Relaxed structures: Pb2ZrTiO6

Biaxial strain was applied to Pb2ZrTiO6 in the (100) plane. Positive strain is tensile. Indices refer to the conventional cell of the ordered crystal (Pmm2). On the tetragonal axes of the simpler crystal in which Ti and Zr aren't told apart, (100) is of the type {100}. The atoms and the rest of the lattice relaxed, so that the only stress is the imposed one.

Pb2ZrTiO6 (Pmm2), -1% biaxial strain in the (100) plane, relaxed in PBEsol (GPAW):
{"group": "Pmm2", "cell": {"a": 4.034, "b": 7.855, "c": 4.221}, "sites": [["O", "1a", 0, 0, 0.5746], ["O", "1b", 0, 0.5, 0.5612], ["O", "1c", 0.5, 0, 0.0288], ["O", "1d", 0.5, 0.5, 0.0606], ["O", "2h", 0.5, 0.2612, 0.5746], ["Pb", "2g", 0, 0.2588, 0.9339], ["Ti", "1d", 0.5, 0.5, 0.4796], ["Zr", "1c", 0.5, 0, 0.4924]]}

Pb2ZrTiO6 (Pmm2), -0.5% biaxial strain in the (100) plane, relaxed in PBEsol (GPAW):
{"group": "Pmm2", "cell": {"a": 4.019, "b": 7.895, "c": 4.243}, "sites": [["O", "1a", 0, 0, 0.5772], ["O", "1b", 0, 0.5, 0.563], ["O", "1c", 0.5, 0, 0.0301], ["O", "1d", 0.5, 0.5, 0.0627], ["O", "2h", 0.5, 0.2611, 0.5735], ["Pb", "2g", 0, 0.2588, 0.9318], ["Ti", "1d", 0.5, 0.5, 0.4791], ["Zr", "1c", 0.5, 0, 0.4911]]}

Pb2ZrTiO6 (Pmm2), +0.5% biaxial strain in the (100) plane, relaxed in PBEsol (GPAW):
{"group": "Pmm2", "cell": {"a": 3.988, "b": 7.974, "c": 4.285}, "sites": [["O", "1a", 0, 0, 0.5823], ["O", "1b", 0, 0.5, 0.5666], ["O", "1c", 0.5, 0, 0.0328], ["O", "1d", 0.5, 0.5, 0.0671], ["O", "2h", 0.5, 0.2609, 0.5716], ["Pb", "2g", 0, 0.2586, 0.9277], ["Ti", "1d", 0.5, 0.5, 0.4783], ["Zr", "1c", 0.5, 0, 0.4885]]}

Pb2ZrTiO6 (Pmm2), +1% biaxial strain in the (100) plane, relaxed in PBEsol (GPAW):
{"group": "Pmm2", "cell": {"a": 3.973, "b": 8.014, "c": 4.307}, "sites": [["O", "1a", 0, 0, 0.5847], ["O", "1b", 0, 0.5, 0.5683], ["O", "1c", 0.5, 0, 0.0343], ["O", "1d", 0.5, 0.5, 0.0692], ["O", "2h", 0.5, 0.2607, 0.5707], ["Pb", "2g", 0, 0.2585, 0.9256], ["Ti", "1d", 0.5, 0.5, 0.4778], ["Zr", "1c", 0.5, 0, 0.4872]]}

Pb2ZrTiO6 (Pmm2), +1% biaxial strain in the (100) plane, other dimensions held, relaxed in PBEsol (GPAW):
{"group": "Pmm2", "cell": {"a": 4.003, "b": 8.014, "c": 4.307}, "sites": [["O", "1a", 0, 0, 0.5818], ["O", "1b", 0, 0.5, 0.568], ["O", "1c", 0.5, 0, 0.0353], ["O", "1d", 0.5, 0.5, 0.0704], ["O", "2h", 0.5, 0.2608, 0.572], ["Pb", "2g", 0, 0.2585, 0.9238], ["Ti", "1d", 0.5, 0.5, 0.4785], ["Zr", "1c", 0.5, 0, 0.4884]]}
